Tetragonal La2Ca2PSbO2 from first principles

This crystal was modelled from La2Cd2PSbO2 (P4mm) by replacing Cd by Ca.

Method
Structure relaxed by r2SCAN in our DFT code. Also run on that structure: G0W0@HSE06 (VASP). Relaxed separately: PBEsol (our DFT code).

Computing times, on virtual CPUs of a shared AMD EPYC server
Method | k-points | One run
r2SCAN (our DFT code) | 6×6×3 | 51 s on 1 CPU
PBEsol (our DFT code) | 6×6×3 | 27 s on 1 CPU
r2SCAN+rVV10 (our DFT code) | 6×6×3 | 29 s on 1 CPU
HSE06 (our DFT code) | 4×4×2 | 84 s on 1 CPU
HISS+SOC (our DFT code) | 4×4×2 | 4.6 min on 2 CPUs
G0W0@HSE06 (VASP) | 3×3×1 | not given
One run is the wall time to compute the 8-atom cell from scratch, at fixed geometry with those k-points, plus any analysis of its bands, orbitals and charges, which differs between methods. Semilocal runs correct the energies, forces and stresses of HSE06 (our DFT code) and HISS+SOC (our DFT code) for a coarse k-mesh, and a single run's time leaves them out.

The G0W0@HSE06 k-mesh misses a band edge, which was reached by a step of 0.35 eV along the r2SCAN bands. Spin-orbit coupling is left out of the properties listed below, though the crystal holds Sb. The formation energy's elemental references include orthorhombic P.

Structure
The crystal is tetragonal (P4mm). Its primitive cell in POSCAR format:
La2Ca2PSbO2
1.0
4.4771 0 0
0 4.4771 0
0 0 9.6005
O P Ca Sb La
2 1 2 1 2
Direct
0.5 0 0.1256
0 0.5 0.1256
0.5 0.5 0.8218
0.5 0 0.6472
0 0.5 0.6472
0 0 0.4295
0 0 0.0258
0.5 0.5 0.2342

Stability
At 0 K, r2SCAN finds no imaginary vibration at the zone centre, though the machine-learned potential MACE-MPA-0+D3(BJ) finds a vibration that is very soft or unstable.

Properties
Property | Method and value
Band gap (eV) | r2SCAN gives 0.74, G0W0@HSE06 gives 1.45, PBEsol gives 0.40
Formation energy (eV/atom) | r2SCAN gives −2.167, PBEsol gives −1.968
Volume per atom (Å³) | r2SCAN gives 24.05, PBEsol gives 23.09
Bulk modulus (GPa) | PBEsol gives 55
Harmonic-mean electron mass (m_e) | r2SCAN gives 1.399, PBEsol gives 1.867

In r2SCAN the gap is indirect; the valence edge is mainly Sb p; the conduction edge is mainly La d, Ca d and La s. The hybrid HISS+SOC in our DFT code disagrees on the harmonic-mean electron mass, giving 0.916 m_e.